Monoclinic BaLaBiCl8 from first principles

BaLaBiCl8 was built from BaLa2Cl8 (C2/m) by replacing 50% of the La by Bi in an ordered pattern.

The geometry is from PBEsol (VASP, 450 eV cutoff) under symmetry constraints. Single-point runs followed with the hybrid PBE0@PBE (GPAW). Values from the machine-learned potential PET-OMat-S follow a separate relaxation.

Computing times, on virtual CPUs of a shared server
Method | k-points | One run
PBEsol (VASP) | 4×4×5 | not given
TPSS (VASP) | 4×4×5 | not given
PBE0@PBE (GPAW) | 2×2×3 | 3.1 min on 2 CPUs
PET-OMat-S | n/a | under 1 s on 1 CPU
One run is the wall time to compute the 11-atom cell from scratch, at fixed geometry with those k-points, plus any analysis of its bands, orbitals and charges, which differs between methods.

A machine-learned potential finds that this structure, once disturbed, distorts and gains at least 9 meV per atom. The PBE0@PBE k-mesh misses a band edge, which was reached by a step of 0.40 eV along the PBEsol bands. Spin-orbit coupling is left out of the properties listed below, though the crystal holds Bi.

Method | Band gap (eV) | Formation energy (eV/atom) | Volume per atom (Å³) | Harmonic-mean hole mass (m_e)
PBEsol | 3.13 | −1.958 | 25.69 | 1.66
PBE0@PBE | 5.21 | n/a | n/a | n/a
PET-OMat-S | n/a | −2.083 | 27.25 | n/a

In PBEsol the gap is direct; the valence edge is mainly Cl p; the conduction edge is mainly Bi p.

At 0 K, PET-OMat-S finds it unstable, with imaginary vibration at the zone centre (down to 42i cm⁻¹).

The crystal is monoclinic (C2). Its primitive cell in extended XYZ format, in Å:
11
Lattice="4.297 -6.2998 -0.0171 4.297 6.2998 -0.0171 -1.2268 0 5.2253" pbc="T T T"
Cl 6.461 1.669 2.173
Cl 6.427 -1.633 2.194
Cl 4.32 -0.031 4.188
Cl 4.297 3.183 -0.017
Cl 4.297 -3.179 -0.017
Cl 3.047 -0.031 1.003
Cl 0.907 1.669 3.018
Cl 0.94 -1.633 2.997
Ba 4.297 6.296 -0.017
Bi 3.684 -2.272 2.596
La 3.684 2.263 2.596

La has 8 Cl at 2.84 to 2.89 Å; Bi has 8 Cl at 2.82 to 2.85 Å.